Magnetic moments of Li3Co3TeO8 (C2/m)

The starting structure is Materials Project mp-772004.

VASP relaxed the atoms and the lattice in PBE+U, with PBE PAW potentials (Li_sv, O, Co, Te), a 520 eV cutoff, Gaussian smearing of 0.05 eV, U = 3.32 eV on Co d and 5×5×5 k-points along the computed cell's own vectors. r2SCAN was run once at that geometry, with no U, from the same starting spins. The spins are collinear and spin–orbit coupling is left out, so no moment has an orbital part. An atom's moment is the part within a sphere round it, so the atoms' moments needn't add up to the cell's. In a test, such moments on V to Ni lay typically 0.2 to 0.4 μB from measured ordered moments. In a test, a search of spin orders like the one below ended with antiparallel spins for three in four known antiferromagnets, and with parallel ones for seven in eight ferromagnets.

Computing times, on virtual CPUs of a shared server
Method | k-points | Work | Runs | Total CPU time
PBE+U (VASP) | 5×5×5 | 1 cell of 15 atoms, relaxed | 20 | 11 h
r2SCAN (VASP) | 5×5×5 | 1 cell of 15 atoms, fixed geometry | 1 | 49 min
A total includes any relaxation, mostly from another method's geometry, and further runs for band edges, spin states, other properties or references, whose cells and meshes can differ.

The PBE+U formation energy is against the pure elements, each relaxed by the same method but with no U on Co. It includes the fitted corrections of Wang et al. (2021) that the Materials Project uses: −0.687 eV for each O and −1.638 eV for each Co. In a test on known compounds, such values lay typically 0.05 eV per atom from measured enthalpies, and over 0.18 in one case of ten. It doesn't show whether the crystal is stable against other compounds.

The crystal is monoclinic, C2/m (No. 12), with a = 10.405 Å, b = 6.125 Å, c = 6.043 Å, β = 124.9°. These and the sites are of the conventional cell, and the computed one has 15 atoms.

Element | Site | Position | Spin moment in PBE+U (μB) | Spin moment in r2SCAN (μB)
Li | 4f | 1/4, 1/4, 1/2 | 0.00 | 0.00
Li | 2a | 0, 0, 0 | 0.00 | 0.00
O | 4i | 0.2808, 0, 0.2605 | −0.13 | −0.13
O | 8j | 0.0029, 0.2255, 0.2739 | −0.04 | −0.03
O | 4i | 0.2284, 0, 0.7354 | 0.06 | 0.08
Co | 4e | 1/4, 1/4, 0 | 2.67 | 2.59
Co | 2d | 0, 1/2, 1/2 | −3.03 | −2.95
Te | 2c | 0, 0, 1/2 | 0.00 | 0.00

Property | Method and value
Net spin moment of the 15-atom cell | PBE+U gives 2.00 μB, r2SCAN gives 2.00 μB
Formation energy | PBE+U gives −1.723 eV/atom
Volume | PBE+U gives 10.53 Å³ per atom

In PBE+U the state given has antiparallel spins that don't cancel, and a gap at the computed k-points. Its spins started with sizes of 4 μB on Co. The crystal was first relaxed from a start with parallel spins, and two other patterns of signs were then tried at that geometry. The lower lay 34 meV per atom of Co below the first state, so it was relaxed in its turn and is the one given. The first had parallel spins, with a net moment of 10.00 μB for this cell. An order that wasn't tried may lie lower. The relaxation kept the symmetry of the atoms and their starting spins. Any distortions of under 0.02 Å were then averaged out.